Relaxed structures: Ba2TaRuO6

In Ba2TaRuO6, every Ru atom was replaced by Ti, Os or Ir. Each began in the structure of Ba2TaRuO6, and the atoms and the lattice relaxed within its symmetry.

Ba2TaRuO6 (P4/mmm), spin-polarized, relaxed in optB88-vdW (SIESTA):
{"group": "P4/mmm", "cell": {"a": 4.095, "c": 8.143}, "sites": [["Ba", "2g", 0, 0, 0.2693], ["O", "2e", 0, 0.5, 0.5], ["O", "2f", 0, 0.5, 0], ["O", "2h", 0.5, 0.5, 0.2417], ["Ru", "1d", 0.5, 0.5, 0.5], ["Ta", "1c", 0.5, 0.5, 0]]}

Ba2TaTiO6 (P4/mmm), relaxed in optB88-vdW (SIESTA):
{"group": "P4/mmm", "cell": {"a": 4.071, "c": 8.166}, "sites": [["Ba", "2g", 0, 0, 0.2629], ["O", "2e", 0, 0.5, 0.5], ["O", "2f", 0, 0.5, 0], ["O", "2h", 0.5, 0.5, 0.2469], ["Ta", "1c", 0.5, 0.5, 0], ["Ti", "1d", 0.5, 0.5, 0.5]]}

Ba2TaOsO6 (P4/mmm), relaxed in r2SCAN (VASP):
{"group": "P4/mmm", "cell": {"a": 4.081, "c": 8.097}, "sites": [["Ba", "2g", 0, 0, 0.2683], ["O", "2e", 0, 0.5, 0.5], ["O", "2f", 0, 0.5, 0], ["O", "2h", 0.5, 0.5, 0.2421], ["Os", "1d", 0.5, 0.5, 0.5], ["Ta", "1c", 0.5, 0.5, 0]]}

Ba2TaOsO6 (P4/mmm), relaxed in PBEsol (VASP):
{"group": "P4/mmm", "cell": {"a": 4.054, "c": 8.026}, "sites": [["Ba", "2g", 0, 0, 0.2669], ["O", "2e", 0, 0.5, 0.5], ["O", "2f", 0, 0.5, 0], ["O", "2h", 0.5, 0.5, 0.2445], ["Os", "1d", 0.5, 0.5, 0.5], ["Ta", "1c", 0.5, 0.5, 0]]}

Ba2TaOsO6 (P4/mmm), relaxed in optB88-vdW (SIESTA):
{"group": "P4/mmm", "cell": {"a": 4.103, "c": 8.127}, "sites": [["Ba", "2g", 0, 0, 0.2654], ["O", "2e", 0, 0.5, 0.5], ["O", "2f", 0, 0.5, 0], ["O", "2h", 0.5, 0.5, 0.2431], ["Os", "1d", 0.5, 0.5, 0.5], ["Ta", "1c", 0.5, 0.5, 0]]}

Ba2TaIrO6 (P4/mmm), relaxed in PBEsol (VASP):
{"group": "P4/mmm", "cell": {"a": 4.083, "c": 7.968}, "sites": [["Ba", "2g", 0, 0, 0.2711], ["Ir", "1d", 0.5, 0.5, 0.5], ["O", "2e", 0, 0.5, 0.5], ["O", "2f", 0, 0.5, 0], ["O", "2h", 0.5, 0.5, 0.2445], ["Ta", "1c", 0.5, 0.5, 0]]}

Ba2TaIrO6 (P4/mmm), relaxed in optB88-vdW (SIESTA):
{"group": "P4/mmm", "cell": {"a": 4.134, "c": 8.071}, "sites": [["Ba", "2g", 0, 0, 0.2695], ["Ir", "1d", 0.5, 0.5, 0.5], ["O", "2e", 0, 0.5, 0.5], ["O", "2f", 0, 0.5, 0], ["O", "2h", 0.5, 0.5, 0.2431], ["Ta", "1c", 0.5, 0.5, 0]]}
